Computed properties of VNiCoGa (F-43m)

This crystal was derived from VIrCoGa (F-43m) by replacing Ir by Ni.

Method
The geometry is from r2SCAN (VASP, 500 eV cutoff) under symmetry constraints. Values from PBEsol (Quantum ESPRESSO), the machine-learned potential SevenNet-l3i5 and N12 (VASP) follow a separate relaxation.

Computing times, on virtual CPUs of a shared AMD EPYC server
Method | k-points | One run
r2SCAN (VASP) | 11×11×11 | not given
PBEsol (Quantum ESPRESSO) | 11×11×11 | 2.2 min on 6 CPUs
N12 (VASP) | 11×11×11 | not given
RPA@PBEsol (VASP) | n/a | not given
SevenNet-l3i5 | n/a | under 1 s on 1 CPU
PBEsol+DMFT (w2dynamics) | 18×18×18 | not given
One run is the wall time to compute the 4-atom cell from scratch, at fixed geometry with those k-points, plus any analysis of its bands, orbitals and charges, which differs between methods. The RPA's time for a cell covers about twenty starts of its program, on the primitive cell and several k-meshes, which count as one run. DMFT's k-points and times are for primitive cells, which can have fewer atoms, and one run covers its bands and all the iterations of its loop.

A machine-learned potential finds that this structure, once disturbed, distorts and gains at least 21 meV per atom. r2SCAN tends to overstate a metal's moments. The Fermi velocity is from interpolated bands, which at times puts it 10 to 20% too low. N12 is a nonseparable gradient functional of the Minnesota family, fitted to molecules and solids. The density of states is a broadened average over interpolated bands, and can be 20% or more from the value at the Fermi level itself. The spins were started parallel, and another order may lie lower.

Structure
The crystal is cubic (F-43m). Its primitive cell in extended XYZ format, in Å:
4
Lattice="0 2.8825 2.8825 2.8825 0 2.8825 2.8825 2.8825 0" pbc="T T T"
V 0 0 0
Co 4.324 4.324 4.324
Ga 2.882 2.882 2.882
Ni 1.441 1.441 1.441

Stability
At 0 K, SevenNet-l3i5 finds it unstable against strain. The RPA's numerical error is about 5 meV per atom in a crystal with a clear gap and 15 in one without (40 in a magnetic metal), or at times three times that, so it doesn't resolve smaller differences. Its formation energies count from magnetic elements whose own energies can be 0.1 to 0.2 eV per atom off. In RPA@PBEsol (VASP), at the r2SCAN geometry and so with some strain energy, this crystal's formation energy from the elements is −0.279 eV/atom.

Properties
Property | r2SCAN | PBEsol | SevenNet-l3i5 | N12
Formation energy (eV/atom) | −0.304 | n/a | −0.280 | −0.360
Spin moment per atom (μB) | 0.73 | 0.27 | n/a | 0.24
Volume per atom (Å³) | 11.97 | 11.56 | 12.01 | 11.63
Density of states at E_F (states/eV per atom) | 0.95 | 1.18 | n/a | 1.21
Mean Fermi velocity (10⁵ m/s) | 1.6 | 1.6 | n/a | 1.6

It has no band gap in r2SCAN, and the states at the Fermi level are mainly V d. Dynamical mean-field theory (PBEsol+DMFT in w2dynamics; U = 7.3 eV and J = 0.88 eV on Co d; U = 8.5 eV and J = 0.93 eV on Ni d; U = 4.9 eV and J = 0.64 eV on V d) describes the paramagnet at 600 K. Such results depend on U and J. The paramagnet is a Fermi liquid. It has a mass enhancement of 1.7 and no large unscreened d moment.